Relaxed structures from a DFT study of interstitial B in Bi2Te3 (R-3m)

They can include metastable forms and reference structures, such as a clean host or a free molecule. Learned potentials proposed many of the starting structures, and made any amorphous part.

A periodic cell (BBi20Te30, charge -3), relaxed in HSE06:
51
Lattice="-10.9873 3.8061 0 -2.1975 6.3435 -10.4599 -2.1975 -8.8809 -10.4599" pbc="T T T"
Bi -13.291 0.26 -19.124
Bi -8.774 -0.126 -18.756
Te -6.433 -1.437 -17.259
Te -13.046 2.438 -17.061
Te -8.729 2.432 -17.072
Te -10.834 -1.42 -17.041
Te -13.202 4.837 -14.454
Te -6.519 1.327 -14.292
Te -4.279 -2.604 -14.241
Te -8.648 -2.483 -14.199
Te -10.929 1.199 -14.224
Te -13.12 -2.61 -14.023
Bi -13.361 7.478 -12.794
Bi -6.588 -3.817 -12.587
Bi -4.397 -0.05 -12.561
Bi -11.045 3.774 -12.579
Bi -6.7 3.817 -12.555
Bi -8.71 -0.057 -12.545
Bi -13.184 -0.066 -12.443
Bi -11.078 -3.803 -11.876
Te -3.083 5.831 -10.818
Te -11.175 6.402 -10.626
Te -6.537 -1.362 -10.466
Te -2.198 -1.285 -10.45
Te -4.577 2.408 -10.521
Te -8.861 2.582 -10.532
Te -6.792 6.368 -10.512
Te -4.29 -5.201 -10.411
Te -8.599 -5.114 -10.422
Te -10.82 -1.093 -10.372
B -12.335 -4.586 -10.027
Bi -1.986 -6.613 -8.611
Bi -6.722 1.19 -8.51
Bi -2.309 1.303 -8.494
Bi -4.321 -2.657 -8.376
Bi -4.674 4.944 -8.368
Bi -8.923 5.135 -8.426
Bi -8.729 -2.575 -8.296
Bi -11.072 1.306 -8.267
Te -2.314 3.853 -6.887
Te -4.51 -0.018 -6.767
Te -6.942 3.639 -6.722
Te -11.167 3.942 -6.673
Te -2.184 -3.724 -6.568
Te -8.849 -0.076 -6.617
Te -2.375 -1.194 -3.992
Te -4.655 2.673 -3.975
Te -6.662 -1.205 -3.835
Te -8.996 2.716 -3.601
Bi -2.419 1.284 -2.274
Bi -6.732 1.319 -2.122

A periodic cell (BBi20Te30, net moment 1 μB), relaxed in HSE06:
51
Lattice="-10.9873 3.8061 0 -2.1975 6.3435 -10.4599 -2.1975 -8.8809 -10.4599" pbc="T T T"
Bi -13.182 -0.027 -18.965
Bi -8.78 -0.074 -18.947
Bi -4.442 -0.04 -17.524
Te -11.013 -1.319 -17.282
Te -6.999 -1.637 -17.116
Te -12.862 2.287 -17.065
Te -4.327 -2.569 -14.269
Te -13.107 -2.505 -14.283
Te -6.553 1.234 -14.251
Te -13.149 5.133 -14.281
Te -8.779 -2.607 -14.164
Te -10.872 1.263 -14.221
Bi -6.58 -3.851 -12.589
Bi -13.116 0.003 -12.561
Bi -8.714 0.011 -12.557
Bi -6.596 3.826 -12.574
Bi -13.216 7.632 -12.642
Bi -10.993 -3.837 -12.511
Bi -4.35 -0.026 -12.534
Bi -10.955 3.807 -12.546
Te -8.764 2.523 -10.566
Te -4.387 2.488 -10.576
Te -6.577 6.324 -10.584
Te -11.021 6.362 -10.567
Te -8.768 -5.112 -10.518
Te -6.535 -1.333 -10.521
Te -13.136 2.523 -10.512
Te -2.264 -8.535 -10.277
Te -4.054 -5.226 -10.287
Te -11.287 -1.479 -10.228
B -2.215 -6.377 -9.498
Bi -6.61 1.194 -8.498
Bi -2.194 1.271 -8.49
Bi -4.459 4.958 -8.502
Bi -8.781 5.066 -8.531
Bi -8.728 -2.62 -8.448
Bi -4.335 -2.515 -8.436
Bi -10.956 1.311 -8.396
Te -6.534 -3.89 -6.761
Te -4.418 -0.005 -6.757
Te -6.657 3.703 -6.815
Te -10.955 3.847 -6.772
Te -2.224 3.755 -6.764
Te -8.779 -0.064 -6.737
Te -2.153 -3.398 -6.549
Te -2.19 -1.141 -3.853
Te -4.373 2.55 -3.854
Te -6.576 -1.255 -3.848
Te -8.784 2.587 -3.828
Bi -6.608 1.25 -2.128
Bi -2.195 1.289 -2.144

A periodic cell (BBi20Te30, charge -1), relaxed in HSE06:
51
Lattice="-10.9873 3.8061 0 -2.1975 6.3435 -10.4599 -2.1975 -8.8809 -10.4599" pbc="T T T"
Te -4.377 -2.499 -20.839
Bi -8.78 -0.052 -18.842
Bi -13.163 0.061 -18.768
Te -8.829 2.406 -17.18
Te -10.992 -1.286 -17.063
Te -6.604 -1.285 -17.073
Te -13.203 2.588 -17.062
Te -13.146 -2.47 -14.169
Te -8.774 -2.473 -14.189
Te -4.384 -2.441 -14.21
Te -10.942 1.437 -14.168
Te -6.637 1.414 -14.216
Te -13.112 5.195 -14.18
B -8.783 5.155 -13.273
Bi -10.97 -3.799 -12.452
Bi -6.6 -3.786 -12.474
Bi -13.161 0.105 -12.477
Bi -8.785 0.071 -12.505
Bi -4.406 0.099 -12.521
Bi -13.217 7.68 -12.479
Bi -10.799 4.007 -12.421
Bi -6.8 3.987 -12.425
Te -8.77 -5.022 -10.383
Te -4.391 -5.048 -10.419
Te -11.009 -1.227 -10.427
Te -6.599 -1.227 -10.445
Te -2.303 -1.247 -10.437
Te -8.814 2.552 -10.361
Te -4.363 2.57 -10.369
Te -6.558 6.335 -10.365
Te -10.943 6.498 -10.361
Bi -8.808 -2.579 -8.452
Bi -4.385 -2.543 -8.46
Bi -11.067 1.326 -8.391
Bi -6.594 1.309 -8.406
Bi -2.164 1.333 -8.42
Bi -2.202 -6.323 -8.345
Bi -8.799 5.082 -8.294
Bi -4.366 5.064 -8.331
Te -8.901 0.064 -6.732
Te -4.31 0.051 -6.745
Te -2.26 -3.804 -6.646
Te -11.021 3.798 -6.614
Te -6.592 3.779 -6.614
Te -2.173 3.777 -6.619
Te -6.629 -1.316 -4.903
Te -2.239 -1.185 -3.71
Te -8.738 2.552 -3.692
Te -4.376 2.555 -3.706
Bi -6.576 1.093 -1.969
Bi -2.18 1.308 -2.018

A periodic cell (BBi20Te30, charge +3), relaxed in DD-RSH-CAM:
51
Lattice="-10.9873 3.8061 0 -2.1975 6.3435 -10.4599 -2.1975 -8.8809 -10.4599" pbc="T T T"
Te -4.397 -2.529 -20.88
Bi -13.14 -0.042 -18.84
Bi -8.771 0.019 -18.818
Te -10.972 -1.298 -17.082
Te -6.595 -1.327 -17.103
Te -13.222 2.464 -17.141
Te -8.776 -2.495 -14.322
Te -4.367 -2.471 -14.279
Te -13.126 -2.448 -14.286
Te -10.964 1.32 -14.307
Te -6.612 1.294 -14.267
Te -13.168 5.104 -14.329
Bi -6.602 -3.759 -12.559
Bi -8.827 -0.029 -12.589
Bi -11.038 3.827 -12.626
Bi -10.949 -3.789 -12.539
Bi -4.42 -0.005 -12.51
Bi -13.164 0.075 -12.543
Bi -6.722 3.726 -12.535
Bi -13.049 7.487 -12.539
Te -8.779 -5.086 -10.469
Te -4.413 -5.059 -10.488
Te -11.004 -1.297 -10.463
Te -6.597 -1.262 -10.461
Te -13.186 2.544 -10.495
Te -4.386 2.569 -10.466
Te -10.962 6.336 -10.487
Te -8.832 2.522 -10.387
Te -6.582 6.342 -10.405
Bi -6.746 1.341 -8.574
Bi -2.201 -6.607 -8.55
Bi -4.464 -2.537 -8.475
Bi -2.195 1.322 -8.509
Bi -8.609 5.217 -8.484
Bi -8.811 -2.569 -8.392
Bi -11.041 1.157 -8.45
Bi -4.383 5.025 -8.338
Te -6.616 -3.823 -6.654
Te -8.813 -0.032 -6.708
Te -2.193 3.735 -6.651
Te -6.638 3.761 -6.696
Te -4.143 -0.192 -6.581
Te -11.28 3.606 -6.593
Te -2.273 -3.505 -6.47
B -2.22 -1.298 -5.878
Te -6.568 -1.223 -3.816
Te -8.755 2.57 -3.8
Te -4.355 2.633 -3.841
Te -2.19 -1.242 -3.594
Bi -6.539 1.324 -2.079
Bi -2.145 1.519 -2.075

A periodic cell (BBi20Te30, charge +2, net moment 1 μB), relaxed in DD-RSH-CAM:
51
Lattice="-10.9873 3.8061 0 -2.1975 6.3435 -10.4599 -2.1975 -8.8809 -10.4599" pbc="T T T"
Bi -13.167 -0.011 -18.887
Bi -8.771 0.017 -18.857
Te -13.214 2.484 -17.151
Te -10.99 -1.299 -17.131
Te -6.596 -1.313 -17.127
Te -13.141 -2.472 -14.311
Te -8.783 -2.501 -14.332
Te -4.369 -2.48 -14.316
Te -10.968 1.307 -14.333
Te -6.612 1.284 -14.309
Te -13.169 5.139 -14.323
Bi -10.964 -3.8 -12.559
Bi -6.6 -3.769 -12.583
Bi -8.825 -0.031 -12.586
Bi -4.405 0.007 -12.551
Bi -13.166 0.059 -12.582
Bi -6.712 3.72 -12.579
Bi -11.033 3.829 -12.646
Bi -13.053 7.577 -12.497
Te -2.205 -8.833 -10.453
Te -8.779 -5.093 -10.507
Te -4.409 -5.073 -10.511
Te -11.007 -1.315 -10.514
Te -6.601 -1.256 -10.493
Te -13.191 2.535 -10.526
Te -4.393 2.559 -10.494
Te -10.956 6.331 -10.502
Te -8.811 2.512 -10.417
Te -6.597 6.341 -10.425
Bi -6.709 1.325 -8.553
Bi -4.445 -2.57 -8.499
Bi -11.037 1.14 -8.483
Bi -2.198 1.304 -8.528
Bi -8.623 5.19 -8.491
Bi -2.2 -6.455 -8.437
Bi -8.807 -2.567 -8.436
Bi -4.367 5.047 -8.396
Te -6.62 -3.825 -6.68
Te -8.821 -0.046 -6.727
Te -2.194 3.746 -6.692
Te -6.615 3.773 -6.709
Te -4.164 -0.189 -6.619
Te -11.278 3.589 -6.617
Te -2.274 -3.545 -6.548
B -2.238 -1.322 -5.912
Te -6.573 -1.234 -3.867
Te -8.746 2.555 -3.852
Te -4.345 2.611 -3.853
Te -2.192 -1.222 -3.644
Bi -6.549 1.316 -2.123
Bi -2.126 1.494 -2.04

A periodic cell (BBi20Te30, charge +1), relaxed in DD-RSH-CAM:
51
Lattice="-10.9873 3.8061 0 -2.1975 6.3435 -10.4599 -2.1975 -8.8809 -10.4599" pbc="T T T"
Bi -13.193 -0.04 -18.934
Bi -8.784 -0.049 -18.945
Bi -4.436 -0.036 -17.537
Te -11.009 -1.332 -17.251
Te -6.978 -1.62 -17.097
Te -12.861 2.267 -17.032
Te -13.122 -2.502 -14.313
Te -4.321 -2.54 -14.298
Te -6.565 1.239 -14.259
Te -13.156 5.135 -14.329
Te -8.795 -2.591 -14.195
Te -10.866 1.27 -14.244
Bi -13.199 7.594 -12.669
Bi -6.592 -3.82 -12.615
Bi -13.119 0.011 -12.585
Bi -10.941 3.815 -12.554
Bi -6.583 3.828 -12.581
Bi -11.007 -3.844 -12.531
Bi -8.721 0.014 -12.546
Bi -4.356 -0.021 -12.521
Te -8.763 2.528 -10.565
Te -4.381 2.487 -10.568
Te -6.58 6.329 -10.576
Te -11.006 6.355 -10.568
Te -8.767 -5.105 -10.519
Te -6.539 -1.333 -10.516
Te -13.141 2.533 -10.514
Te -2.26 -8.553 -10.287
Te -4.06 -5.242 -10.299
Te -11.283 -1.478 -10.251
B -2.209 -6.389 -9.519
Bi -6.605 1.193 -8.477
Bi -2.195 1.261 -8.474
Bi -4.464 4.961 -8.476
Bi -8.783 5.067 -8.501
Bi -8.752 -2.616 -8.441
Bi -4.327 -2.521 -8.418
Bi -10.964 1.316 -8.404
Te -6.661 3.696 -6.781
Te -6.547 -3.892 -6.73
Te -8.795 -0.071 -6.714
Te -4.416 -0.02 -6.718
Te -2.235 3.749 -6.724
Te -10.96 3.834 -6.735
Te -2.147 -3.392 -6.522
Te -6.558 -1.245 -3.878
Te -2.181 -1.162 -3.871
Te -8.781 2.573 -3.86
Te -4.356 2.567 -3.884
Bi -2.193 1.284 -2.152
Bi -6.587 1.258 -2.144

A periodic cell (BBi20Te30, net moment 1 μB), relaxed in DD-RSH-CAM:
51
Lattice="-10.9873 3.8061 0 -2.1975 6.3435 -10.4599 -2.1975 -8.8809 -10.4599" pbc="T T T"
Te -4.38 -2.511 -20.838
Bi -8.791 -0.058 -18.837
Bi -13.168 0.07 -18.738
Te -8.811 2.433 -17.183
Te -10.986 -1.277 -17.024
Te -6.609 -1.278 -17.043
Te -13.208 2.583 -17.03
Te -13.147 -2.46 -14.207
Te -8.778 -2.471 -14.224
Te -4.399 -2.446 -14.244
Te -10.938 1.443 -14.226
Te -6.628 1.422 -14.249
Te -13.13 5.194 -14.232
B -8.669 5.223 -13.275
Bi -10.974 -3.79 -12.462
Bi -6.607 -3.776 -12.483
Bi -13.177 0.087 -12.507
Bi -8.787 0.063 -12.518
Bi -4.418 0.095 -12.538
Bi -10.852 3.977 -12.495
Bi -13.215 7.682 -12.483
Bi -6.74 3.931 -12.398
Te -6.602 -1.225 -10.451
Te -2.234 -1.181 -10.488
Te -8.79 -5.025 -10.366
Te -4.382 -5.047 -10.439
Te -11.014 -1.221 -10.439
Te -8.812 2.566 -10.378
Te -6.553 6.334 -10.362
Te -4.37 2.554 -10.348
Te -10.974 6.44 -10.34
Bi -8.827 -2.56 -8.456
Bi -4.396 -2.56 -8.461
Bi -11.078 1.326 -8.383
Bi -6.631 1.315 -8.397
Bi -2.127 1.338 -8.412
Bi -2.209 -6.332 -8.344
Bi -8.786 5.078 -8.271
Bi -4.366 5.066 -8.304
Te -4.376 -0.01 -6.669
Te -8.928 0.064 -6.704
Te -2.257 -3.804 -6.629
Te -11.003 3.787 -6.574
Te -6.596 3.769 -6.574
Te -2.182 3.762 -6.578
Te -6.586 -1.284 -4.893
Te -2.223 -1.19 -3.735
Te -8.74 2.549 -3.711
Te -4.392 2.552 -3.712
Bi -2.176 1.297 -2.02
Bi -6.569 1.143 -1.948

A periodic cell (BBi20Te30, charge -1), relaxed in DD-RSH-CAM:
51
Lattice="-10.9873 3.8061 0 -2.1975 6.3435 -10.4599 -2.1975 -8.8809 -10.4599" pbc="T T T"
Te -4.383 -2.51 -20.832
Bi -8.806 -0.041 -18.863
Bi -13.172 0.065 -18.737
Te -6.62 -1.271 -17.055
Te -10.978 -1.269 -17.019
Te -13.208 2.588 -17.024
Te -4.414 -2.438 -14.265
Te -13.137 5.207 -14.251
Te -13.159 -2.461 -14.203
Te -8.786 -2.467 -14.233
Te -10.933 1.477 -14.247
Te -6.645 1.457 -14.249
B -8.634 5.241 -13.279
Bi -4.415 0.095 -12.552
Bi -10.983 -3.784 -12.464
Bi -6.615 -3.785 -12.491
Bi -13.17 0.118 -12.512
Bi -8.784 0.09 -12.536
Bi -10.797 4.018 -12.528
Bi -13.226 7.671 -12.474
Bi -6.771 3.963 -12.358
Te -4.377 -5.049 -10.456
Te -11.028 -1.206 -10.456
Te -6.611 -1.212 -10.459
Te -2.241 -1.177 -10.522
Te -8.802 -5.021 -10.375
Te -8.823 2.565 -10.368
Te -4.344 2.537 -10.307
Te -6.546 6.319 -10.333
Te -10.967 6.435 -10.304
Bi -8.826 -2.569 -8.474
Bi -4.389 -2.545 -8.486
Bi -6.64 1.309 -8.386
Bi -2.127 1.324 -8.412
Bi -2.21 -6.328 -8.342
Bi -11.068 1.311 -8.342
Bi -4.374 5.05 -8.307
Bi -8.787 5.071 -8.242
Te -6.616 -3.917 -6.765
Te -8.916 0.047 -6.701
Te -4.382 -0.027 -6.651
Te -2.274 -3.801 -6.621
Te -2.165 3.74 -6.569
Te -10.991 3.784 -6.534
Te -6.588 3.758 -6.548
Te -6.497 -1.347 -4.918
Te -2.222 -1.204 -3.723
Te -8.75 2.537 -3.704
Te -4.401 2.546 -3.713
Bi -6.607 1.112 -1.951
Bi -2.188 1.292 -2.018

A periodic cell (BBi20Te30, charge -2, net moment 1 μB), relaxed in DD-RSH-CAM:
51
Lattice="-10.9873 3.8061 0 -2.1975 6.3435 -10.4599 -2.1975 -8.8809 -10.4599" pbc="T T T"
Bi -8.796 0.227 -18.977
Bi -13.198 0.016 -18.907
Te -11.011 -1.246 -17.189
Te -6.648 -1.228 -17.226
Te -13.158 2.518 -17.209
Te -8.815 2.576 -15.998
Te -4.375 -2.467 -14.375
Te -13.223 -2.443 -14.355
Te -8.799 -2.449 -14.376
Te -13.096 5.115 -14.315
Te -11.08 1.285 -14.236
Te -6.466 1.259 -14.224
Bi -6.591 -3.769 -12.672
Bi -11.008 -3.735 -12.609
Bi -4.303 0.005 -12.562
Bi -13.172 7.637 -12.602
Bi -13.236 -0.008 -12.546
Bi -8.776 0.007 -12.545
Bi -10.984 3.848 -12.464
Bi -6.559 3.888 -12.48
Te -4.462 -5.191 -10.604
Te -8.834 -5.017 -10.601
Te -11.041 -1.244 -10.604
Te -6.56 -1.235 -10.588
Te -8.766 2.527 -10.475
Te -4.352 2.523 -10.479
Te -6.608 6.332 -10.538
Te -10.992 6.365 -10.492
Te -13.055 2.545 -10.445
Bi -2.165 -6.35 -8.453
Bi -8.558 -2.687 -8.539
Bi -4.629 -2.713 -8.466
Bi -4.409 5.111 -8.464
Bi -10.97 1.215 -8.38
Bi -6.596 1.22 -8.395
Bi -2.222 1.177 -8.44
Bi -8.776 5.106 -8.438
B -6.634 -3.861 -7.675
Te -2.256 -3.893 -6.699
Te -4.442 -0.155 -6.708
Te -8.721 -0.143 -6.671
Te -10.981 3.734 -6.663
Te -6.601 3.779 -6.699
Te -2.23 3.785 -6.739
Te -2.174 -1.283 -3.914
Te -8.766 2.593 -3.885
Te -4.402 2.588 -3.912
Te -6.541 -1.131 -3.78
Bi -2.222 1.259 -2.171
Bi -6.593 1.329 -2.103
Te -11.004 3.816 -0.098

A periodic cell (BBi20Te30, charge -3), relaxed in DD-RSH-CAM:
51
Lattice="-10.9873 3.8061 0 -2.1975 6.3435 -10.4599 -2.1975 -8.8809 -10.4599" pbc="T T T"
Bi -13.287 0.254 -19.112
Bi -8.774 -0.123 -18.743
Te -6.436 -1.434 -17.222
Te -10.853 -1.416 -17.013
Te -13.053 2.432 -17.032
Te -8.733 2.428 -17.039
Te -13.199 4.842 -14.484
Te -4.274 -2.6 -14.268
Te -10.927 1.201 -14.252
Te -6.52 1.33 -14.321
Te -8.664 -2.491 -14.216
Te -13.113 -2.606 -14.061
Bi -13.361 7.474 -12.806
Bi -6.582 -3.822 -12.595
Bi -8.708 -0.057 -12.553
Bi -4.394 -0.05 -12.571
Bi -11.042 3.776 -12.59
Bi -6.696 3.818 -12.566
Bi -13.179 -0.067 -12.452
Bi -11.074 -3.801 -11.887
Te -3.076 5.833 -10.818
Te -11.174 6.404 -10.628
Te -6.535 -1.367 -10.464
Te -4.575 2.41 -10.519
Te -8.865 2.583 -10.533
Te -6.793 6.369 -10.509
Te -4.294 -5.204 -10.41
Te -8.594 -5.113 -10.422
Te -2.198 -1.285 -10.448
Te -10.822 -1.089 -10.37
B -12.327 -4.584 -10.023
Bi -1.989 -6.61 -8.6
Bi -6.725 1.188 -8.503
Bi -2.311 1.304 -8.485
Bi -4.326 -2.658 -8.366
Bi -4.674 4.947 -8.356
Bi -8.932 5.136 -8.419
Bi -8.732 -2.575 -8.286
Bi -11.07 1.307 -8.255
Te -2.311 3.847 -6.85
Te -4.514 -0.022 -6.74
Te -6.941 3.639 -6.704
Te -8.846 -0.077 -6.587
Te -11.172 3.94 -6.642
Te -2.186 -3.748 -6.55
Te -2.371 -1.193 -4.025
Te -4.649 2.676 -4.011
Te -6.658 -1.199 -3.865
Te -8.995 2.722 -3.628
Bi -2.419 1.287 -2.288
Bi -6.731 1.322 -2.135

A periodic cell (BBi20Te30, net moment 1 μB), relaxed in DD-RSH-CAM:
51
Lattice="-10.9873 3.8061 0 -2.1975 6.3435 -10.4599 -2.1975 -8.8809 -10.4599" pbc="T T T"
Bi -13.19 -0.025 -18.957
Bi -8.778 -0.065 -18.939
Bi -4.45 -0.035 -17.519
Te -11.016 -1.318 -17.255
Te -7 -1.642 -17.086
Te -12.868 2.28 -17.032
Te -4.323 -2.571 -14.291
Te -13.111 -2.494 -14.318
Te -6.535 1.247 -14.283
Te -13.149 5.137 -14.309
Te -8.785 -2.595 -14.188
Te -10.862 1.271 -14.248
Bi -6.573 -3.854 -12.591
Bi -13.11 0.006 -12.569
Bi -8.711 0.009 -12.558
Bi -10.955 3.806 -12.555
Bi -6.59 3.82 -12.589
Bi -13.213 7.644 -12.646
Bi -10.997 -3.843 -12.527
Bi -4.35 -0.028 -12.543
Te -8.763 2.524 -10.558
Te -4.387 2.489 -10.574
Te -6.574 6.324 -10.579
Te -11.022 6.366 -10.566
Te -8.768 -5.112 -10.516
Te -6.54 -1.332 -10.516
Te -13.133 2.521 -10.508
Te -2.269 -8.551 -10.292
Te -4.063 -5.228 -10.303
Te -11.29 -1.483 -10.232
B -2.224 -6.389 -9.51
Bi -6.609 1.193 -8.486
Bi -2.197 1.269 -8.483
Bi -4.454 4.955 -8.497
Bi -8.786 5.07 -8.522
Bi -8.733 -2.614 -8.438
Bi -4.336 -2.517 -8.429
Bi -10.955 1.31 -8.385
Te -6.659 3.705 -6.794
Te -6.539 -3.888 -6.732
Te -8.779 -0.069 -6.699
Te -4.414 -0.013 -6.718
Te -10.96 3.846 -6.739
Te -2.224 3.753 -6.733
Te -2.16 -3.397 -6.502
Te -6.577 -1.251 -3.878
Te -2.189 -1.143 -3.89
Te -4.363 2.548 -3.883
Te -8.776 2.584 -3.866
Bi -2.186 1.283 -2.152
Bi -6.602 1.252 -2.14

A periodic cell (BBi20Te30, charge -1), relaxed in DD-RSH-CAM:
51
Lattice="-10.9873 3.8061 0 -2.1975 6.3435 -10.4599 -2.1975 -8.8809 -10.4599" pbc="T T T"
Te -4.378 -2.499 -20.839
Bi -8.781 -0.057 -18.833
Bi -13.164 0.063 -18.755
Te -8.832 2.404 -17.152
Te -10.993 -1.289 -17.031
Te -6.606 -1.288 -17.041
Te -13.204 2.586 -17.029
Te -13.142 -2.467 -14.196
Te -8.771 -2.468 -14.22
Te -4.382 -2.438 -14.243
Te -10.942 1.437 -14.199
Te -6.633 1.419 -14.249
Te -13.114 5.196 -14.214
B -8.782 5.157 -13.264
Bi -10.966 -3.797 -12.461
Bi -6.599 -3.786 -12.484
Bi -13.162 0.104 -12.488
Bi -8.784 0.071 -12.516
Bi -4.406 0.098 -12.533
Bi -13.213 7.678 -12.489
Bi -10.804 4.003 -12.434
Bi -6.792 3.981 -12.435
Te -4.392 -5.052 -10.42
Te -8.768 -5.028 -10.385
Te -11.01 -1.224 -10.428
Te -6.6 -1.227 -10.446
Te -2.304 -1.246 -10.439
Te -8.817 2.553 -10.361
Te -4.362 2.571 -10.368
Te -6.558 6.334 -10.366
Te -10.939 6.503 -10.362
Bi -4.39 -2.545 -8.451
Bi -8.813 -2.58 -8.446
Bi -11.071 1.33 -8.381
Bi -6.596 1.312 -8.399
Bi -2.159 1.335 -8.411
Bi -2.204 -6.322 -8.333
Bi -8.8 5.082 -8.284
Bi -4.368 5.065 -8.318
Te -4.309 0.049 -6.719
Te -8.902 0.055 -6.705
Te -2.264 -3.806 -6.617
Te -11.023 3.796 -6.582
Te -6.595 3.773 -6.582
Te -2.175 3.773 -6.589
Te -6.625 -1.311 -4.916
Te -2.235 -1.183 -3.74
Te -8.736 2.559 -3.721
Te -4.375 2.56 -3.738
Bi -6.573 1.1 -1.979
Bi -2.179 1.307 -2.027

A periodic cell (BBi20Te30, charge +1), relaxed in HSE06:
51
Lattice="-10.9873 3.8061 0 -2.1975 6.3435 -10.4599 -2.1975 -8.8809 -10.4599" pbc="T T T"
Bi -8.779 -0.007 -18.972
Bi -13.18 -0.004 -18.946
Te -6.657 -1.376 -17.258
Te -10.954 -1.234 -17.219
Te -13.216 2.488 -17.207
Te -8.783 -2.505 -14.293
Te -4.363 -2.512 -14.321
Te -13.169 -2.433 -14.306
Te -10.924 1.296 -14.293
Te -13.118 5.071 -14.283
Te -6.6 1.204 -14.181
Te -8.675 5.068 -14.22
Bi -11.002 -3.835 -12.658
Bi -6.59 -3.819 -12.59
Bi -13.181 0.022 -12.596
Bi -4.397 -0.014 -12.604
Bi -10.932 3.811 -12.576
Bi -8.813 -0.039 -12.514
Bi -6.518 3.824 -12.541
Bi -13.157 7.591 -12.504
Te -8.806 -5.067 -10.57
Te -4.38 -5.09 -10.578
Te -6.567 6.334 -10.57
Te -6.568 -1.298 -10.521
Te -4.343 2.475 -10.52
Te -10.945 6.339 -10.516
Te -11.045 -0.929 -10.276
Te -12.848 2.376 -10.29
Te -9.091 2.327 -10.245
B -11.001 1.232 -9.519
Bi -2.265 -6.453 -8.483
Bi -8.791 -2.579 -8.484
Bi -4.388 -2.586 -8.494
Bi -6.549 1.187 -8.452
Bi -4.406 5 -8.492
Bi -2.133 1.29 -8.435
Bi -8.764 5.121 -8.412
Bi -11.022 1.226 -7.092
Te -6.609 -3.865 -6.805
Te -2.583 -4.15 -6.658
Te -4.341 -0.082 -6.75
Te -6.588 3.742 -6.737
Te -2.221 3.795 -6.748
Te -8.461 -0.27 -6.597
Te -10.942 4.215 -6.559
Te -4.362 2.556 -3.856
Te -2.181 -1.304 -3.789
Te -8.764 2.591 -3.847
Bi -6.542 1.278 -2.078
Bi -2.191 1.292 -2.104
Te -10.975 3.756 -0.107

A periodic cell (BBi20Te30, charge +1), relaxed in DD-RSH-CAM:
51
Lattice="-10.9873 3.8061 0 -2.1975 6.3435 -10.4599 -2.1975 -8.8809 -10.4599" pbc="T T T"
Bi -8.781 -0.006 -18.964
Bi -13.181 -0.008 -18.936
Te -6.66 -1.379 -17.232
Te -10.955 -1.236 -17.192
Te -13.219 2.482 -17.18
Te -8.779 -2.501 -14.324
Te -4.36 -2.507 -14.348
Te -13.167 -2.429 -14.335
Te -10.923 1.302 -14.319
Te -13.113 5.074 -14.309
Te -6.601 1.207 -14.201
Te -8.667 5.071 -14.246
Bi -11 -3.826 -12.664
Bi -6.588 -3.818 -12.6
Bi -13.18 0.022 -12.606
Bi -4.39 -0.014 -12.609
Bi -10.927 3.815 -12.583
Bi -8.813 -0.04 -12.525
Bi -6.519 3.818 -12.543
Bi -13.152 7.592 -12.517
Te -8.809 -5.063 -10.57
Te -4.38 -5.088 -10.576
Te -6.567 6.334 -10.566
Te -6.57 -1.298 -10.521
Te -4.341 2.473 -10.516
Te -10.944 6.338 -10.513
Te -11.049 -0.937 -10.28
Te -12.853 2.378 -10.295
Te -9.086 2.329 -10.248
B -11.002 1.228 -9.521
Bi -2.267 -6.457 -8.477
Bi -8.795 -2.579 -8.477
Bi -4.391 -2.584 -8.488
Bi -4.409 4.999 -8.482
Bi -6.551 1.189 -8.444
Bi -2.133 1.288 -8.425
Bi -8.764 5.122 -8.404
Bi -11.027 1.225 -7.083
Te -6.613 -3.867 -6.778
Te -4.342 -0.084 -6.724
Te -6.592 3.737 -6.709
Te -2.224 3.79 -6.719
Te -2.585 -4.154 -6.636
Te -8.465 -0.272 -6.572
Te -10.942 4.214 -6.528
Te -8.76 2.595 -3.872
Te -4.362 2.559 -3.882
Te -2.175 -1.301 -3.815
Bi -6.544 1.277 -2.088
Bi -2.189 1.289 -2.116
Te -10.973 3.757 -0.107
